Relaxed structures: Hf3In4

In Hf3In4, one Hf atom in 12 (10-fold site) was replaced by Sc, Y or Nb. All runs used one cell of 28 atoms, in which the atoms and the lattice relaxed.

Hf3In4 (P4/mbm), relaxed in r2SCAN+D3(BJ)-ATM+SOC:
{"group": "P4/mbm", "cell": {"a": 10.166, "c": 3.104}, "sites": [["Hf", "2c", 0, 0.5, 0.5], ["Hf", "4g", 0.1902, 0.6902, 0], ["In", "8j", 0.0478, 0.2056, 0.5]]}

Hf3In4 (P4/mbm), relaxed in HSE06:
{"group": "P4/mbm", "cell": {"a": 10.249, "c": 3.118}, "sites": [["Hf", "2c", 0, 0.5, 0.5], ["Hf", "4g", 0.19, 0.69, 0], ["In", "8j", 0.0478, 0.2063, 0.5]]}

Sc substituting for Hf (10-fold site) in Hf3In4 (P4/mbm), 1 in 12, relaxed in r2SCAN:
{"group": "Cmmm", "cell": {"a": 14.463, "b": 14.492, "c": 6.219}, "sites": [["Hf", "2a", 0, 0, 0], ["Hf", "2c", 0, 0.5, 0.5], ["Hf", "2d", 0, 0, 0.5], ["Hf", "8n", 0, 0.3075, 0.2517], ["Hf", "8o", 0.1899, 0, 0.2494], ["In", "8p", 0.1228, 0.1705, 0], ["In", "8p", 0.1702, 0.3773, 0], ["In", "8q", 0.1239, 0.1708, 0.5], ["In", "8q", 0.1703, 0.378, 0.5], ["Sc", "2b", 0, 0.5, 0]]}

Sc substituting for Hf (10-fold site) in Hf3In4 (P4/mbm), 1 in 12, relaxed in PBEsol:
{"group": "Cmmm", "cell": {"a": 14.347, "b": 14.375, "c": 6.16}, "sites": [["Hf", "2a", 0, 0, 0], ["Hf", "2c", 0, 0.5, 0.5], ["Hf", "2d", 0, 0, 0.5], ["Hf", "8n", 0, 0.3086, 0.2516], ["Hf", "8o", 0.189, 0, 0.2495], ["In", "8p", 0.1223, 0.1711, 0], ["In", "8p", 0.1706, 0.3779, 0], ["In", "8q", 0.1233, 0.1713, 0.5], ["In", "8q", 0.1709, 0.3784, 0.5], ["Sc", "2b", 0, 0.5, 0]]}

Sc substituting for Hf (10-fold site) in Hf3In4 (P4/mbm), 1 in 12, relaxed in HSE06:
{"group": "Cmmm", "cell": {"a": 14.515, "b": 14.531, "c": 6.223}, "sites": [["Hf", "2a", 0, 0, 0], ["Hf", "2c", 0, 0.5, 0.5], ["Hf", "2d", 0, 0, 0.5], ["Hf", "8n", 0, 0.3078, 0.2515], ["Hf", "8o", 0.19, 0, 0.2494], ["In", "8p", 0.1224, 0.1703, 0], ["In", "8p", 0.17, 0.3777, 0], ["In", "8q", 0.1235, 0.1707, 0.5], ["In", "8q", 0.1703, 0.378, 0.5], ["Sc", "2b", 0, 0.5, 0]]}

Y substituting for Hf (10-fold site) in Hf3In4 (P4/mbm), 1 in 12, relaxed in r2SCAN:
{"group": "Cmmm", "cell": {"a": 14.409, "b": 14.6, "c": 6.253}, "sites": [["Hf", "2a", 0, 0, 0], ["Hf", "2c", 0, 0.5, 0.5], ["Hf", "2d", 0, 0, 0.5], ["Hf", "8n", 0, 0.3039, 0.2535], ["Hf", "8o", 0.1919, 0, 0.2491], ["In", "8p", 0.1221, 0.1682, 0], ["In", "8p", 0.1733, 0.3701, 0], ["In", "8q", 0.1255, 0.1696, 0.5], ["In", "8q", 0.1685, 0.3778, 0.5], ["Y", "2b", 0, 0.5, 0]]}

Y substituting for Hf (10-fold site) in Hf3In4 (P4/mbm), 1 in 12, relaxed in PBEsol:
{"group": "Cmmm", "cell": {"a": 14.292, "b": 14.476, "c": 6.192}, "sites": [["Hf", "2a", 0, 0, 0], ["Hf", "2c", 0, 0.5, 0.5], ["Hf", "2d", 0, 0, 0.5], ["Hf", "8n", 0, 0.3052, 0.2535], ["Hf", "8o", 0.1911, 0, 0.2493], ["In", "8p", 0.1214, 0.1688, 0], ["In", "8p", 0.1739, 0.3707, 0], ["In", "8q", 0.1249, 0.1702, 0.5], ["In", "8q", 0.1692, 0.3781, 0.5], ["Y", "2b", 0, 0.5, 0]]}

Y substituting for Hf (10-fold site) in Hf3In4 (P4/mbm), 1 in 12, relaxed in HSE06:
{"group": "Cmmm", "cell": {"a": 14.455, "b": 14.655, "c": 6.253}, "sites": [["Hf", "2a", 0, 0, 0], ["Hf", "2c", 0, 0.5, 0.5], ["Hf", "2d", 0, 0, 0.5], ["Hf", "8n", 0, 0.3043, 0.2534], ["Hf", "8o", 0.1919, 0, 0.2492], ["In", "8p", 0.1217, 0.168, 0], ["In", "8p", 0.173, 0.3707, 0], ["In", "8q", 0.125, 0.1695, 0.5], ["In", "8q", 0.1684, 0.378, 0.5], ["Y", "2b", 0, 0.5, 0]]}

Nb substituting for Hf (10-fold site) in Hf3In4 (P4/mbm), 1 in 12, relaxed in r2SCAN:
{"group": "Cmmm", "cell": {"a": 14.346, "b": 14.622, "c": 6.188}, "sites": [["Hf", "2a", 0, 0, 0], ["Hf", "2b", 0, 0.5, 0], ["Hf", "2d", 0, 0, 0.5], ["Hf", "8n", 0, 0.1839, 0.2501], ["Hf", "8o", 0.1845, 0.5, 0.2524], ["In", "8p", 0.1208, 0.3262, 0], ["In", "8p", 0.1736, 0.121, 0], ["In", "8q", 0.1129, 0.3305, 0.5], ["In", "8q", 0.1748, 0.123, 0.5], ["Nb", "2c", 0, 0.5, 0.5]]}

Nb substituting for Hf (10-fold site) in Hf3In4 (P4/mbm), 1 in 12, relaxed in PBEsol:
{"group": "Cmmm", "cell": {"a": 14.256, "b": 14.513, "c": 6.116}, "sites": [["Hf", "2a", 0, 0, 0], ["Hf", "2b", 0, 0.5, 0], ["Hf", "2d", 0, 0, 0.5], ["Hf", "8n", 0, 0.1821, 0.2499], ["Hf", "8o", 0.1817, 0.5, 0.2527], ["In", "8p", 0.1201, 0.3248, 0], ["In", "8p", 0.1746, 0.1194, 0], ["In", "8q", 0.1122, 0.3292, 0.5], ["In", "8q", 0.176, 0.1218, 0.5], ["Nb", "2c", 0, 0.5, 0.5]]}

Nb substituting for Hf (10-fold site) in Hf3In4 (P4/mbm), 1 in 12, relaxed in r2SCAN+D3(BJ)-ATM+SOC:
{"group": "Cmmm", "cell": {"a": 14.263, "b": 14.535, "c": 6.171}, "sites": [["Hf", "2a", 0, 0, 0], ["Hf", "2b", 0, 0.5, 0], ["Hf", "2d", 0, 0, 0.5], ["Hf", "8n", 0, 0.1846, 0.25], ["Hf", "8o", 0.1857, 0.5, 0.2523], ["In", "8p", 0.1212, 0.3265, 0], ["In", "8p", 0.1735, 0.1218, 0], ["In", "8q", 0.1138, 0.3306, 0.5], ["In", "8q", 0.1746, 0.1239, 0.5], ["Nb", "2c", 0, 0.5, 0.5]]}

Nb substituting for Hf (10-fold site) in Hf3In4 (P4/mbm), 1 in 12, relaxed in HSE06:
{"group": "Cmmm", "cell": {"a": 14.359, "b": 14.684, "c": 6.199}, "sites": [["Hf", "2a", 0, 0, 0], ["Hf", "2b", 0, 0.5, 0], ["Hf", "2d", 0, 0, 0.5], ["Hf", "8n", 0, 0.1839, 0.2501], ["Hf", "8o", 0.1846, 0.5, 0.2528], ["In", "8p", 0.1211, 0.3263, 0], ["In", "8p", 0.1733, 0.1211, 0], ["In", "8q", 0.1114, 0.3317, 0.5], ["In", "8q", 0.1749, 0.1236, 0.5], ["Nb", "2c", 0, 0.5, 0.5]]}
